Relaxed structures: Cs4V2S5

In Cs4V2S5, every V atom was replaced by P, Ti, Cr or Fe. Each began in the structure of Cs4V2S5, and the atoms and the lattice relaxed within its symmetry.

Cs4Fe2S5 (Cm), spin-polarized, not the ground state, relaxed in PBEsol:
{"group": "Cm", "cell": {"a": 11.832, "b": 7.842, "c": 9.3, "beta": 107.91}, "sites": [["Cs", "2a", 0.0762, 0, 0.0923], ["Cs", "2a", 0.1559, 0.5, 0.0993], ["Cs", "2a", 0.2967, 0, 0.8345], ["Cs", "2a", 0.4341, 0.5, 0.496], ["Fe", "2a", 0.0629, 0.5, 0.6643], ["Fe", "2a", 0.4621, 0, 0.3177], ["S", "2a", 0.1391, 0.5, 0.4764], ["S", "4b", 0.0391, 0.2753, 0.7809], ["S", "4b", 0.3759, 0.2127, 0.1933]]}

Cs4P2S5 (Cm), held on the lattice of Cs4V2S5, relaxed in PBEsol:
{"group": "Cm", "cell": {"a": 11.845, "b": 7.844, "c": 9.44, "beta": 94.17}, "sites": [["Cs", "2a", 0.1002, 0, 0.1004], ["Cs", "2a", 0.1331, 0.5, 0.1022], ["Cs", "2a", 0.3067, 0, 0.7295], ["Cs", "2a", 0.4127, 0.5, 0.5179], ["P", "2a", 0.1296, 0.5, 0.6775], ["P", "2a", 0.3933, 0, 0.3572], ["S", "2a", 0.0761, 0.5, 0.4518], ["S", "4b", 0.0644, 0.2832, 0.7732], ["S", "4b", 0.3882, 0.2134, 0.2229]]}
